Relaxed structures: Rh3Cu7

In Rh3Cu7, every Rh atom was replaced by Co, Ru or Ir. Each began in the structure of Rh3Cu7, and the atoms and the lattice relaxed within its symmetry.

Co3Cu7 (Cm), held on the lattice of Rh3Cu7, spin-polarized, relaxed in PBEsol:
{"group": "Cm", "cell": {"a": 15.53, "b": 2.608, "c": 6.168, "beta": 103.81}, "sites": [["Co", "2a", 0.02, 0, 0.7339], ["Co", "2a", 0.0848, 0.5, 0.0613], ["Co", "2a", 0.1797, 0, 0.8846], ["Cu", "2a", 0.1151, 0.5, 0.5193], ["Cu", "2a", 0.2143, 0, 0.3171], ["Cu", "2a", 0.283, 0.5, 0.6833], ["Cu", "2a", 0.3146, 0.5, 0.118], ["Cu", "2a", 0.3868, 0, 0.4848], ["Cu", "2a", 0.4156, 0, 0.9178], ["Cu", "2a", 0.4863, 0.5, 0.28]]}
